Computed properties of Hf4Ag3Au5 (I4mm)

This crystal was built from TiAg2 (P4/nmm) by replacing 62.5% of the Ag by Au in an ordered pattern, then rearranging the Au and Ag atoms into a pattern of space group I4mm, then replacing Ti by Hf.

Method
The geometry is from r2SCAN (VASP, 450 eV cutoff) under symmetry constraints. Values from PBEsol (VASP) follow a separate relaxation.

Computing times, on virtual CPUs of a shared Intel Xeon server
Method | k-points | One run
r2SCAN (VASP) | 8×8×8 | 4.3 min on 6 CPUs
PBEsol (VASP) | 8×8×8 | 3.1 min on 4 CPUs
MS0 (VASP) | 8×8×8 | 6.3 min on 4 CPUs
One run is the wall time to compute the 12-atom cell from scratch, at fixed geometry with those k-points, plus any analysis of its bands, orbitals and charges, which differs between methods.

The cell's proportions changed by 36% as it relaxed. The density of states is a broadened average over interpolated bands, and can be 20% or more from the value at the Fermi level itself.

Structure
The crystal is tetragonal, I4mm (No. 107), with a = 4.908 Å, c = 18.594 Å. Its sites are Hf 4b (0, 1/2, 0.3007), 2a (0, 0, 0.7013), 2a (0, 0, 0.2007); Au 4b (0, 1/2, 0.4607), 4b (0, 1/2, 0.1228), 2a (0, 0, 0.3773); Ag 2a (0, 0, 0.5381), 2a (0, 0, 0.0394), 2a (0, 0, 0.8827).

Properties
Method | Formation energy (eV/atom) | Volume per atom (Å³) | Density of states within 0.4 eV of E_F (states/eV per atom)
r2SCAN | −0.324 | 18.66 | 0.36
PBEsol | −0.318 | 18.15 | 0.38

It has no band gap in r2SCAN. The machine-learned potential MACE-MPA-0 has no result, as it relaxes the crystal to another structure.